Relaxed structures: ScRh6C2Se2

In ScRh6C2Se2, every Se atom was replaced by S or Te. Each began in the structure of ScRh6C2Se2, and the atoms and the lattice relaxed within its symmetry.

ScRh6C2Te2 (Pm), unstable to distortion according to a learned potential, relaxed in PBEsol (GPAW):
{"group": "Pm", "cell": {"a": 7.155, "b": 3.323, "c": 7.356, "beta": 108.72}, "sites": [["C", "1b", 0.0307, 0.5, 0.2445], ["C", "1b", 0.754, 0.5, 0.8398], ["Rh", "1a", 0.0172, 0, 0.3876], ["Rh", "1a", 0.4092, 0, 0.0144], ["Rh", "1a", 0.6018, 0, 0.7294], ["Rh", "1b", 0.3032, 0.5, 0.2741], ["Rh", "1b", 0.7512, 0.5, 0.1002], ["Rh", "1b", 0.888, 0.5, 0.6474], ["Sc", "1a", 0.0229, 0, 0.987], ["Te", "1a", 0.6241, 0, 0.3743], ["Te", "1b", 0.2643, 0.5, 0.7346]]}

ScRh6C2S2 (Pm), held on the lattice of ScRh6C2Se2, relaxed in PBEsol (GPAW):
{"group": "Pm", "cell": {"a": 7.13, "b": 3.199, "c": 7.177, "beta": 110.07}, "sites": [["C", "1b", 0.2617, 0.5, 0.0503], ["C", "1b", 0.8251, 0.5, 0.726], ["Rh", "1a", 0.431, 0, 0.0921], ["Rh", "1a", 0.6767, 0, 0.5841], ["Rh", "1a", 0.9897, 0, 0.4033], ["Rh", "1b", 0.1124, 0.5, 0.7626], ["Rh", "1b", 0.2943, 0.5, 0.3363], ["Rh", "1b", 0.6435, 0.5, 0.8894], ["S", "1a", 0.341, 0, 0.588], ["S", "1b", 0.7737, 0.5, 0.2214], ["Sc", "1a", 0.9843, 0, 0.0132]]}
